Crystal record: La4PN3 (Pm-3m)

This crystal was modelled from LaN (Fm-3m) by replacing 25% of the N by P in an ordered pattern.

The geometry is from PBE (VASP, 520 eV cutoff) under symmetry constraints. Single-point runs followed with mBJ (VASP). Values from the machine-learned potential PET-OMAD-S follow a separate relaxation.

Computing times, on virtual CPUs of a shared server
Method | k-points | One run
PBE (VASP) | 5×5×5 | 69 s on 1 CPU
mBJ (VASP) | 5×5×5 | 12 min on 1 CPU
PET-OMAD-S | n/a | under 1 s on 1 CPU
One run is the wall time to compute the 8-atom cell from scratch, at fixed geometry with those k-points, plus any analysis of its bands, orbitals and charges, which differs between methods.

A machine-learned potential finds that this structure, once disturbed, distorts and gains at least 119 meV per atom. The formation energy's elemental references include orthorhombic P.

The crystal is cubic (Pm-3m). Its primitive cell in JSON:
{"lattice_angstrom": [[-5.5332, 0.0, 0.0], [0.0, 0.0, 5.5332], [0.0, 5.5332, 0.0]], "species": ["P", "N", "N", "N", "La", "La", "La", "La"], "fractional": [[0.5, 0.5, 0.5], [0.5, 0.0, 0.0], [0.0, 0.5, 0.0], [0.0, 0.0, 0.5], [0.0, 0.0, 0.0], [0.0, 0.5, 0.5], [0.5, 0.0, 0.5], [0.5, 0.5, 0.0]]}

Property | Method and value
Band gap (eV) | PBE gives 0.00, mBJ gives 0.70
Formation energy (eV/atom) | PBE gives −1.157, PET-OMAD-S gives −1.047
Volume per atom (Å³) | PBE gives 21.18, PET-OMAD-S gives 20.77
Bulk modulus (GPa) | PBE gives 100, PET-OMAD-S gives 141

It has no band gap in PBE.

At 0 K, PBE finds it unstable, with imaginary vibration at the zone centre (down to 332i cm⁻¹).